Relaxed structures: MgAgZn2Se4

In MgAgZn2Se4, every Ag atom was replaced by Cu or Au. Each began in the structure of MgAgZn2Se4, and the atoms and the lattice relaxed within its symmetry.

MgAgZn2Se4 (I-42m), relaxed in WC (GPAW):
{"group": "I-42m", "cell": {"a": 5.602, "c": 12.206}, "sites": [["Ag", "2a", 0, 0, 0], ["Mg", "2b", 0, 0, 0.5], ["Se", "8i", 0.2496, 0.2496, 0.6343], ["Zn", "4d", 0, 0.5, 0.25]]}

MgAgZn2Se4 (I-42m), relaxed in r2SCAN+SOC (our DFT code):
{"group": "I-42m", "cell": {"a": 5.645, "c": 12.25}, "sites": [["Ag", "2a", 0, 0, 0], ["Mg", "2b", 0, 0, 0.5], ["Se", "8i", 0.247, 0.247, 0.6343], ["Zn", "4d", 0, 0.5, 0.25]]}

MgCuZn2Se4 (I-42m), relaxed in r2SCAN+SOC (our DFT code):
{"group": "I-42m", "cell": {"a": 5.646, "c": 11.549}, "sites": [["Cu", "2a", 0, 0, 0], ["Mg", "2b", 0, 0, 0.5], ["Se", "8i", 0.2371, 0.2371, 0.1273], ["Zn", "4d", 0, 0.5, 0.25]]}

MgCuZn2Se4 (I-42m), relaxed in HSE06 (our DFT code):
{"group": "I-42m", "cell": {"a": 5.634, "c": 11.763}, "sites": [["Cu", "2a", 0, 0, 0], ["Mg", "2b", 0, 0, 0.5], ["Se", "8i", 0.2378, 0.2378, 0.1274], ["Zn", "4d", 0, 0.5, 0.25]]}

MgAuZn2Se4 (I-42m), relaxed in WC (GPAW):
{"group": "I-42m", "cell": {"a": 5.598, "c": 12.207}, "sites": [["Au", "2a", 0, 0, 0], ["Mg", "2b", 0, 0, 0.5], ["Se", "8i", 0.2497, 0.2497, 0.1341], ["Zn", "4d", 0, 0.5, 0.25]]}

MgAuZn2Se4 (I-42m), relaxed in r2SCAN+SOC (our DFT code):
{"group": "I-42m", "cell": {"a": 5.634, "c": 12.199}, "sites": [["Au", "2a", 0, 0, 0], ["Mg", "2b", 0, 0, 0.5], ["Se", "8i", 0.2498, 0.2498, 0.6334], ["Zn", "4d", 0, 0.5, 0.25]]}

MgAuZn2Se4 (I-42m), relaxed in HSE06 (our DFT code):
{"group": "I-42m", "cell": {"a": 5.642, "c": 12.311}, "sites": [["Au", "2a", 0, 0, 0], ["Mg", "2b", 0, 0, 0.5], ["Se", "8i", 0.2495, 0.2495, 0.6329], ["Zn", "4d", 0, 0.5, 0.25]]}

MgCuZn2Se4 (I-42m), held on the lattice of MgAgZn2Se4, relaxed in r2SCAN (our DFT code):
{"group": "I-42m", "cell": {"a": 5.64, "c": 12.271}, "sites": [["Cu", "2a", 0, 0, 0], ["Mg", "2b", 0, 0, 0.5], ["Se", "8i", 0.2369, 0.2369, 0.128], ["Zn", "4d", 0, 0.5, 0.25]]}

MgCuZn2Se4 (I-42m), held on the lattice of MgAgZn2Se4, relaxed in PBEsol (our DFT code):
{"group": "I-42m", "cell": {"a": 5.594, "c": 12.217}, "sites": [["Cu", "2a", 0, 0, 0], ["Mg", "2b", 0, 0, 0.5], ["Se", "8i", 0.2344, 0.2344, 0.128], ["Zn", "4d", 0, 0.5, 0.25]]}

MgCuZn2Se4 (I-42m), held on the lattice of MgAgZn2Se4, relaxed in r2SCAN+SOC (our DFT code):
{"group": "I-42m", "cell": {"a": 5.645, "c": 12.25}, "sites": [["Cu", "2a", 0, 0, 0], ["Mg", "2b", 0, 0, 0.5], ["Se", "8i", 0.2369, 0.2369, 0.1279], ["Zn", "4d", 0, 0.5, 0.25]]}

MgCuZn2Se4 (I-42m), held on the lattice of MgAgZn2Se4, relaxed in HSE06 (our DFT code):
{"group": "I-42m", "cell": {"a": 5.648, "c": 12.391}, "sites": [["Cu", "2a", 0, 0, 0], ["Mg", "2b", 0, 0, 0.5], ["Se", "8i", 0.238, 0.238, 0.1281], ["Zn", "4d", 0, 0.5, 0.25]]}
